Relaxed structures: La3Ga3Al

In La3Ga3Al, one La atom in 12 (next to 4 Al and 7 Ga) was replaced by Sr or Gd. All runs used one cell of 28 atoms, in which the atoms and the lattice relaxed.

La3Ga3Al (P-1), relaxed in PBEsol:
{"group": "P-1", "cell": {"a": 4.604, "b": 5.956, "c": 13.75, "alpha": 92.25, "beta": 99.62, "gamma": 112.71}, "sites": [["Al", "2i", 0.3732, 0.1324, 0.6134], ["Ga", "2i", 0.0832, 0.7113, 0.4553], ["Ga", "2i", 0.3286, 0.8925, 0.765], ["Ga", "2i", 0.4519, 0.8409, 0.0635], ["La", "2i", 0.0543, 0.3142, 0.7941], ["La", "2i", 0.1795, 0.266, 0.0934], ["La", "2i", 0.3309, 0.275, 0.3861]]}

La3Ga3Al (P-1), relaxed in r2SCAN:
{"group": "P-1", "cell": {"a": 4.639, "b": 6.081, "c": 14.001, "alpha": 82.7, "beta": 80.48, "gamma": 67.59}, "sites": [["Al", "2i", 0.2461, 0.1196, 0.3884], ["Ga", "2i", 0.3684, 0.7214, 0.5415], ["Ga", "2i", 0.3915, 0.1483, 0.0686], ["Ga", "2i", 0.4425, 0.8812, 0.2339], ["La", "2i", 0.0494, 0.287, 0.6151], ["La", "2i", 0.0906, 0.7307, 0.0882], ["La", "2i", 0.255, 0.7033, 0.7868]]}

La3Ga3Al (P-1), relaxed in HSE06:
{"group": "P-1", "cell": {"a": 4.641, "b": 6.093, "c": 14.053, "alpha": 83.06, "beta": 80.5, "gamma": 67.62}, "sites": [["Al", "2i", 0.2446, 0.1239, 0.387], ["Ga", "2i", 0.3702, 0.717, 0.5422], ["Ga", "2i", 0.3917, 0.1474, 0.0691], ["Ga", "2i", 0.4441, 0.8778, 0.2342], ["La", "2i", 0.0526, 0.2816, 0.6142], ["La", "2i", 0.0913, 0.7298, 0.0874], ["La", "2i", 0.2542, 0.7055, 0.7864]]}

Sr substituting for La (next to 4 Al and 7 Ga) in La3Ga3Al (P-1), 1 in 12, relaxed in PBEsol:
28
Lattice="-5.5434 2.2927 -0.1063 5.5417 6.8737 0.1059 -0.9666 -2.2909 -13.5782" pbc="T T T"
Ga -0.037 0.004 -12.673
Ga -0.015 4.581 -12.665
La -2.375 2.3 -12.406
La 3.187 4.578 -12.32
La -4.633 0.018 -10.782
La 0.917 2.276 -10.669
Ga -1.377 0.039 -10.439
Ga -1.353 4.546 -10.431
La -2.237 2.293 -8.392
Sr 3.263 4.587 -8.345
Al 0.025 0.004 -8.246
Al -0.02 4.583 -8.208
Ga 1.007 2.283 -7.312
Ga 1.017 6.881 -7.317
Ga -2.009 0.001 -6.224
Ga -2.025 4.582 -6.216
La -4.296 2.291 -5.282
Al -1.027 2.292 -5.299
Al -1.015 6.873 -5.315
La 1.248 4.578 -5.185
Ga 0.425 2.297 -3.168
Ga 0.427 6.866 -3.172
La -1.881 4.588 -2.888
La 3.668 6.87 -2.785
La -4.109 2.292 -1.314
La 1.437 4.583 -1.2
Ga -0.89 2.295 -0.923
Ga -0.876 6.874 -0.925

Sr substituting for La (next to 4 Al and 7 Ga) in La3Ga3Al (P-1), 1 in 12, relaxed in r2SCAN (doubtful: the cells may differ in a second way, such as a distortion that only some of them made, so their differences needn't come from the stated change):
28
Lattice="-5.7871 2.2717 0.0714 5.7862 6.8132 -0.0718 -0.5677 -2.2707 -13.9062" pbc="T T T"
La 3.608 4.542 -12.96
La -2.193 2.274 -12.889
Ga 0.209 0.006 -12.833
Ga 0.224 4.536 -12.827
La -4.789 0.017 -10.678
Ga -1.392 0.047 -10.737
La 1.004 2.259 -10.74
Ga -1.364 4.5 -10.73
Sr 3.44 4.542 -8.664
La -2.346 2.277 -8.549
Al 0.01 0.021 -8.447
Al 0.002 4.526 -8.43
Ga 1.065 6.824 -7.555
Ga 1.067 2.263 -7.541
Ga -1.667 0.021 -6.322
Ga -1.683 4.521 -6.319
Al -0.596 2.267 -5.414
La 1.737 4.55 -5.383
Al -0.621 6.815 -5.44
La -4.03 2.262 -5.305
Ga 0.863 2.27 -3.193
La -1.577 4.54 -3.155
Ga 0.835 6.812 -3.209
La 4.208 6.811 -3.221
Ga -0.736 2.27 -1.083
Ga -0.735 6.814 -1.077
La -4.144 2.267 -0.956
La 1.642 4.546 -1.038

Sr substituting for La (next to 4 Al and 7 Ga) in La3Ga3Al (P-1), 1 in 12, relaxed in HSE06:
28
Lattice="-5.677 2.3179 0.0186 5.6752 6.9489 -0.019 -0.6779 -2.3159 -13.8897" pbc="T T T"
Ga 0.216 0.004 -12.897
Ga 0.235 4.63 -12.886
La -2.161 2.32 -12.755
La 3.534 4.635 -12.799
La -4.631 0.018 -10.813
La 1.07 2.302 -10.834
Ga -1.267 0.047 -10.686
Ga -1.249 4.592 -10.678
La -2.162 2.312 -8.556
Sr 3.462 4.641 -8.633
Al 0.134 0.01 -8.434
Al 0.083 4.63 -8.401
Ga 1.14 2.308 -7.48
Ga 1.142 6.957 -7.482
Ga -1.876 0.006 -6.363
Ga -1.891 4.625 -6.358
Al -0.876 2.316 -5.402
La 1.444 4.626 -5.353
Al -0.86 6.948 -5.425
La -4.233 2.319 -5.313
Ga 0.618 6.94 -3.251
Ga 0.615 2.324 -3.244
La -1.732 4.638 -3.023
La 3.952 6.943 -3.043
La -4.14 2.318 -1.179
La 1.534 4.632 -1.183
Ga -0.816 2.321 -0.998
Ga -0.802 6.95 -0.996

Gd substituting for La (next to 4 Al and 7 Ga) in La3Ga3Al (P-1), 1 in 12, spin-polarized, relaxed in PBEsol:
28
Lattice="-5.4647 2.2934 -0.1924 5.4645 6.8796 0.1936 -1.1672 -2.295 -13.4753" pbc="T T T"
Ga -0.243 -0.009 -12.584
Ga -0.248 4.589 -12.581
La -2.529 2.293 -12.24
La 2.925 4.583 -12.045
La -4.673 -0.005 -10.822
La 0.782 2.294 -10.631
Ga -1.497 -0.034 -10.293
Ga -1.501 4.619 -10.29
La -2.192 2.3 -8.313
Al 0.062 4.605 -8.265
Al 0.018 -0.027 -8.239
Gd 3.286 4.579 -8.135
Ga 0.973 2.301 -7.303
Ga 0.976 6.869 -7.307
Ga -2.095 -0.028 -6.216
Ga -2.095 4.615 -6.221
La -4.395 2.293 -5.346
Al -1.163 2.296 -5.254
Al -1.157 6.879 -5.274
La 1.075 4.582 -5.157
Ga 0.295 6.876 -3.152
Ga 0.293 2.296 -3.147
La -1.976 4.589 -2.833
La 3.489 6.879 -2.642
La -4.141 2.292 -1.403
La 1.325 4.587 -1.2
Ga -0.97 2.294 -0.871
Ga -0.969 6.882 -0.874

Gd substituting for La (next to 4 Al and 7 Ga) in La3Ga3Al (P-1), 1 in 12, spin-polarized, relaxed in r2SCAN (doubtful):
28
Lattice="-5.6961 2.2755 0.0057 5.6961 6.8265 -0.0055 -0.7138 -2.2756 -13.8671" pbc="T T T"
Ga 0.115 -0.012 -12.854
Ga 0.106 4.56 -12.853
La -2.261 2.276 -12.688
La 3.426 4.551 -12.687
La -4.695 -0.006 -10.757
La 0.995 2.283 -10.771
Ga -1.336 -0.023 -10.604
Ga -1.343 4.574 -10.607
La -2.268 2.282 -8.581
Gd 3.439 4.544 -8.614
Al 0.065 -0.03 -8.38
Al 0.096 4.576 -8.402
Ga 1.169 2.287 -7.508
Ga 1.184 6.815 -7.507
Ga -1.86 -0.028 -6.387
Ga -1.863 4.581 -6.4
Al -0.778 2.279 -5.497
Al -0.774 6.824 -5.511
La -4.124 2.277 -5.278
La 1.58 4.55 -5.289
Ga 0.598 2.277 -3.236
Ga 0.609 6.824 -3.234
La -1.719 4.553 -3.086
La 3.977 6.822 -3.092
La -4.167 2.275 -1.165
La 1.532 4.551 -1.15
Ga -0.848 2.278 -0.997
Ga -0.846 6.827 -1

Gd substituting for La (next to 4 Al and 7 Ga) in La3Ga3Al (P-1), 1 in 12, spin-polarized, relaxed in HSE06 (doubtful):
28
Lattice="-5.6976 2.2826 0.0086 5.6971 6.8467 -0.0093 -0.7051 -2.2812 -13.8964" pbc="T T T"
Ga 0.135 -0.009 -12.887
Ga 0.123 4.574 -12.886
La -2.25 2.28 -12.711
La 3.442 4.569 -12.714
La -4.693 -0.005 -10.777
La 1 2.292 -10.797
Ga -1.325 -0.017 -10.631
Ga -1.335 4.585 -10.635
La -2.237 2.287 -8.598
Gd 3.464 4.562 -8.641
Al 0.095 -0.026 -8.409
Al 0.118 4.589 -8.43
Ga 1.193 2.293 -7.518
Ga 1.204 6.838 -7.517
Ga -1.872 -0.027 -6.407
Ga -1.878 4.594 -6.42
Al -0.793 2.286 -5.498
Al -0.788 6.844 -5.51
La -4.146 2.284 -5.287
La 1.561 4.564 -5.304
Ga 0.6 2.285 -3.24
Ga 0.609 6.844 -3.237
La -1.714 4.567 -3.094
La 3.984 6.842 -3.106
La -4.175 2.282 -1.161
La 1.524 4.565 -1.155
Ga -0.861 2.284 -0.994
Ga -0.861 6.847 -0.996
